Relaxed structures: TiTa2NbC4

Films of TiTa2NbC4 with (110) faces were cut to different thicknesses. Each has the bulk's composition, and bare surfaces. The in-plane lattice was held at the bulk's, and all atoms relaxed.

TiTa2NbC4 (P4mm), relaxed in r2SCAN:
{"group": "P4mm", "cell": {"a": 3.14, "c": 8.875}, "sites": [["C", "1a", 0, 0, 0.2478], ["C", "1a", 0, 0, 0.7528], ["C", "1b", 0.5, 0.5, 0.0014], ["C", "1b", 0.5, 0.5, 0.4981], ["Nb", "1b", 0.5, 0.5, 0.7574], ["Ta", "1a", 0, 0, 0.5025], ["Ta", "1b", 0.5, 0.5, 0.2418], ["Ti", "1a", 0, 0, 0.9982]]}

TiTa2NbC4 (P4mm), relaxed in PBEsol:
{"group": "P4mm", "cell": {"a": 3.12, "c": 8.819}, "sites": [["C", "1a", 0, 0, 0.2474], ["C", "1a", 0, 0, 0.7533], ["C", "1b", 0.5, 0.5, 0.0009], ["C", "1b", 0.5, 0.5, 0.4985], ["Nb", "1b", 0.5, 0.5, 0.7565], ["Ta", "1a", 0, 0, 0.502], ["Ta", "1b", 0.5, 0.5, 0.2429], ["Ti", "1a", 0, 0, 0.9986]]}

TiTa2NbC4 (P4mm), relaxed in r2SCAN+SOC:
{"group": "P4mm", "cell": {"a": 3.139, "c": 8.873}, "sites": [["C", "1a", 0, 0, 0.2479], ["C", "1a", 0, 0, 0.7527], ["C", "1b", 0.5, 0.5, 0.0014], ["C", "1b", 0.5, 0.5, 0.4981], ["Nb", "1b", 0.5, 0.5, 0.7573], ["Ta", "1a", 0, 0, 0.5025], ["Ta", "1b", 0.5, 0.5, 0.2418], ["Ti", "1a", 0, 0, 0.9982]]}

The (110) surface of TiTa2NbC4 (P4mm), 4.4 Å film, relaxed in r2SCAN:
16
Lattice="8.8748 0 0 0 4.4403 0 0 0 15.2066" pbc="T T F"
C 4.455 0 6.468
C 8.859 0 6.475
C 2.196 2.22 6.454
C 6.675 2.22 6.489
Nb 2.174 0 6.591
Ta 6.705 0 6.597
Ti 0.012 2.22 6.595
Ta 4.424 2.22 6.603
Ti 0.012 0 8.612
Ta 4.424 0 8.603
Nb 2.174 2.22 8.615
Ta 6.705 2.22 8.609
C 6.675 0 8.717
C 4.455 2.22 8.739
C 8.859 2.22 8.731
C 2.196 0 8.752

The (110) surface of TiTa2NbC4 (P4mm), 4.4 Å film, relaxed in PBEsol:
16
Lattice="8.8194 0 0 0 4.413 0 0 0 15.2066" pbc="T T F"
C 4.423 0 6.465
C 8.808 0 6.477
C 2.18 2.206 6.462
C 6.637 2.206 6.484
Nb 2.163 0 6.596
Ta 6.659 0 6.601
Ti 0.009 2.206 6.603
Ta 4.399 2.206 6.606
Ti 0.009 0 8.604
Ta 4.399 0 8.6
Nb 2.163 2.206 8.61
Ta 6.659 2.206 8.606
C 2.18 0 8.745
C 6.637 0 8.723
C 4.423 2.206 8.742
C 8.808 2.206 8.73

The (110) surface of TiTa2NbC4 (P4mm), 6.6 Å film, relaxed in r2SCAN:
24
Lattice="8.8748 0 0 0 4.4403 0 0 0 17.4132" pbc="T T F"
C 4.461 0 6.425
C 2.192 2.22 6.414
C 6.675 2.22 6.446
C 8.859 0 6.494
Nb 2.176 0 6.616
Ta 6.691 0 6.633
Ti 0.003 2.22 6.609
Ta 4.441 2.22 6.632
Ti 0.035 0 8.707
C 2.183 0 8.707
Ta 4.38 0 8.707
C 6.67 0 8.707
Nb 2.16 2.22 8.707
C 4.463 2.22 8.707
Ta 6.742 2.22 8.707
C 8.866 2.22 8.707
Nb 2.176 0 10.797
Ta 6.691 0 10.78
Ti 0.003 2.22 10.805
Ta 4.441 2.22 10.781
C 8.859 0 10.919
C 4.461 0 10.988
C 2.192 2.22 10.999
C 6.675 2.22 10.967

The (110) surface of TiTa2NbC4 (P4mm), 6.6 Å film, relaxed in PBEsol:
24
Lattice="8.8194 0 0 0 4.413 0 0 0 17.4132" pbc="T T F"
C 4.426 0 6.431
C 2.176 2.206 6.432
C 8.809 0 6.507
C 6.64 2.206 6.451
Nb 2.167 0 6.629
Ta 6.648 0 6.639
Ti 0.002 2.206 6.625
Ta 4.41 2.206 6.638
Ti 0.025 0 8.707
C 2.17 0 8.707
Ta 4.368 0 8.707
C 6.632 0 8.707
Nb 2.153 2.206 8.707
C 4.429 2.206 8.707
Ta 6.686 2.206 8.707
C 8.813 2.206 8.707
Nb 2.167 0 10.784
Ta 6.648 0 10.774
Ti 0.002 2.206 10.788
Ta 4.41 2.206 10.775
C 8.809 0 10.906
C 4.426 0 10.982
C 2.176 2.206 10.982
C 6.64 2.206 10.962

The (110) surface of TiTa2NbC4 (P4mm), 8.8 Å film, relaxed in r2SCAN:
32
Lattice="8.8748 0 0 0 4.4403 0 0 0 19.6197" pbc="T T F"
C 4.453 0 6.439
C 2.199 2.22 6.43
C 8.862 0 6.484
C 6.678 2.22 6.451
Nb 2.182 0 6.595
Ta 6.691 0 6.618
Ta 4.442 2.22 6.612
Ti 8.871 2.22 6.608
C 2.187 0 8.638
C 4.454 2.22 8.648
Ti 0.02 0 8.744
C 6.678 0 8.657
C 8.863 2.22 8.677
Ta 4.406 0 8.77
Nb 2.156 2.22 8.764
Ta 6.731 2.22 8.768
Ta 4.406 2.22 10.849
Nb 2.156 0 10.856
Ta 6.731 0 10.851
C 8.863 0 10.943
Ti 0.02 2.22 10.875
C 4.454 0 10.972
C 2.187 2.22 10.982
C 6.678 2.22 10.963
Ta 4.442 0 13.008
Ti 8.871 0 13.012
Nb 2.182 2.22 13.024
Ta 6.691 2.22 13.002
C 8.862 2.22 13.136
C 2.199 0 13.19
C 6.678 0 13.169
C 4.453 2.22 13.181

The (110) surface of TiTa2NbC4 (P4mm), 8.8 Å film, relaxed in PBEsol:
32
Lattice="8.8194 0 0 0 4.413 0 0 0 19.6197" pbc="T T F"
C 4.422 0 6.449
C 8.811 0 6.502
C 2.181 2.206 6.451
C 6.64 2.206 6.463
Nb 2.171 0 6.616
Ta 6.648 0 6.63
Ta 4.412 2.206 6.623
Ti 8.817 2.206 6.631
C 2.171 0 8.655
C 6.639 0 8.668
C 4.423 2.206 8.66
C 8.811 2.206 8.69
Ti 0.017 0 8.751
Ta 4.383 0 8.769
Nb 2.148 2.206 8.764
Ta 6.68 2.206 8.767
Nb 2.148 0 10.855
Ta 6.68 0 10.852
C 8.811 0 10.929
Ti 0.017 2.206 10.869
Ta 4.383 2.206 10.851
C 4.423 0 10.96
C 2.171 2.206 10.965
C 6.639 2.206 10.952
Ta 4.412 0 12.997
Ti 8.817 0 12.988
Nb 2.171 2.206 13.004
Ta 6.648 2.206 12.99
C 8.811 2.206 13.118
C 2.181 0 13.169
C 6.64 0 13.156
C 4.422 2.206 13.171

The (110) surface of TiTa2NbC4 (P4mm), 11.0 Å film, relaxed in r2SCAN:
40
Lattice="8.8748 0 0 0 4.4403 0 0 0 21.8263" pbc="T T F"
C 4.46 0 6.415
C 2.202 2.22 6.39
C 8.853 0 6.468
C 6.671 2.22 6.457
Nb 2.191 0 6.573
Ta 6.682 0 6.61
Ta 4.442 2.22 6.598
Ti 8.873 2.22 6.584
Ti 0.039 0 8.719
C 2.188 0 8.678
Ta 4.384 0 8.719
C 6.671 0 8.687
Nb 2.143 2.22 8.674
C 4.456 2.22 8.68
Ta 6.746 2.22 8.719
C 8.865 2.22 8.687
Nb 2.17 0 10.913
C 4.464 0 10.913
Ta 6.721 0 10.913
C 8.861 0 10.913
Ti 0.029 2.22 10.913
C 2.206 2.22 10.913
Ta 4.403 2.22 10.913
C 6.662 2.22 10.913
Ti 0.039 0 13.108
C 2.188 0 13.148
Ta 4.384 0 13.107
C 6.671 0 13.139
C 4.456 2.22 13.146
Ta 6.746 2.22 13.107
C 8.865 2.22 13.139
Nb 2.143 2.22 13.152
Ta 6.682 0 15.217
Ta 4.442 2.22 15.229
Ti 8.873 2.22 15.242
Nb 2.191 0 15.253
C 4.46 0 15.411
C 8.853 0 15.359
C 2.202 2.22 15.437
C 6.671 2.22 15.369

The (110) surface of TiTa2NbC4 (P4mm), 11.0 Å film, relaxed in PBEsol:
40
Lattice="8.8194 0 0 0 4.413 0 0 0 21.8263" pbc="T T F"
C 4.427 0 6.424
C 2.183 2.206 6.427
C 8.805 0 6.496
C 6.636 2.206 6.472
Nb 2.18 0 6.605
Ta 6.638 0 6.627
Ti 0 2.206 6.62
Ta 4.412 2.206 6.614
Ti 0.029 0 8.741
C 2.172 0 8.695
Ta 4.371 0 8.724
C 6.633 0 8.7
Nb 2.14 2.206 8.697
C 4.424 2.206 8.693
Ta 6.69 2.206 8.728
C 8.813 2.206 8.705
Nb 2.162 0 10.913
C 4.429 0 10.913
Ta 6.668 0 10.913
C 8.81 0 10.913
Ti 0.021 2.206 10.913
C 2.187 2.206 10.913
Ta 4.384 2.206 10.913
C 6.625 2.206 10.913
Ti 0.029 0 13.085
C 2.172 0 13.131
Ta 4.371 0 13.102
C 6.633 0 13.126
Nb 2.14 2.206 13.129
C 4.424 2.206 13.133
Ta 6.69 2.206 13.099
C 8.813 2.206 13.121
Nb 2.18 0 15.221
Ta 6.638 0 15.199
Ti 0 2.206 15.207
Ta 4.412 2.206 15.213
C 8.805 0 15.33
C 4.427 0 15.403
C 2.183 2.206 15.399
C 6.636 2.206 15.354

The (110) surface of TiTa2NbC4 (P4mm), 11.0 Å film, relaxed in r2SCAN+SOC:
40
Lattice="8.8727 0 0 0 4.4392 0 0 0 21.8263" pbc="T T F"
C 4.46 0 6.417
C 2.203 2.22 6.39
C 8.85 0 6.467
C 6.668 2.22 6.458
Nb 2.19 0 6.575
Ta 6.68 0 6.612
Ta 4.441 2.22 6.599
Ti 8.871 2.22 6.585
Ti 0.038 0 8.72
C 2.188 0 8.678
Ta 4.384 0 8.722
C 6.669 0 8.687
Nb 2.143 2.22 8.675
C 4.454 2.22 8.681
Ta 6.744 2.22 8.722
C 8.862 2.22 8.688
Nb 2.168 0 10.913
C 4.463 0 10.913
Ta 6.721 0 10.913
C 8.859 0 10.913
Ti 0.029 2.22 10.913
C 2.205 2.22 10.913
Ta 4.401 2.22 10.913
C 6.66 2.22 10.913
Ti 0.038 0 13.106
C 2.188 0 13.148
Ta 4.384 0 13.104
C 6.669 0 13.139
C 4.454 2.22 13.145
Ta 6.744 2.22 13.104
C 8.862 2.22 13.138
Nb 2.143 2.22 13.151
Ta 6.68 0 15.215
Ta 4.441 2.22 15.227
Ti 8.871 2.22 15.241
Nb 2.19 0 15.251
C 4.46 0 15.409
C 8.85 0 15.36
C 2.203 2.22 15.436
C 6.668 2.22 15.369
